Computed properties of Rb2CaSnBr6 (P4/mmm)

This crystal was modelled from Cs2PbSnI6 (P4/mmm; itself made from CsPbI3 by substitution) by replacing Cs by Rb, then replacing I by Br, then replacing Pb by Ca.

PBE: plane-wave DFT (VASP), gave the structure
PET-OMat-S: machine-learned potential, relaxed for itself

Computing times, on virtual CPUs of a shared server
Method | k-points | One run
PBE (VASP) | 5×5×3 | 4.7 min on 1 CPU
PET-OMat-S | n/a | under 1 s on 1 CPU
One run is the wall time to compute the 10-atom cell from scratch, at fixed geometry with those k-points, plus any analysis of its bands, orbitals and charges, which differs between methods.

A machine-learned potential finds that this structure, once disturbed, distorts and gains at least 33 meV per atom. The formation energy's elemental references include the Br2 molecule.

The crystal is tetragonal (P4/mmm). Its primitive cell in POSCAR format:
Rb2CaSnBr6
1.0
5.8008 0 0
0 5.8008 0
0 0 11.6474
Sn Br Rb Ca
1 6 2 1
Direct
0 0 0.5
0 0 0.2456
0 0.5 0
0.5 0 0
0 0 0.7544
0 0.5 0.5
0.5 0 0.5
0.5 0.5 0.2446
0.5 0.5 0.7554
0 0 0

Ca has 6 Br at 2.86 to 2.90 Å; Sn has 6 Br at 2.90 to 2.96 Å.

At 0 K, PET-OMat-S finds a vibration that is very soft or unstable.

Band gap (eV): PBE gives 1.27
Formation energy (eV/atom): PBE gives −1.640, PET-OMat-S gives −1.683
Volume per atom (Å³): PBE gives 39.19, PET-OMat-S gives 39.37
Harmonic-mean electron mass (m_e): PBE gives 0.200
Harmonic-mean hole mass (m_e): PBE gives 0.15

In PBE the gap is nearly direct; the valence edge is mainly Br p and Sn s; the conduction edge is mainly Sn p.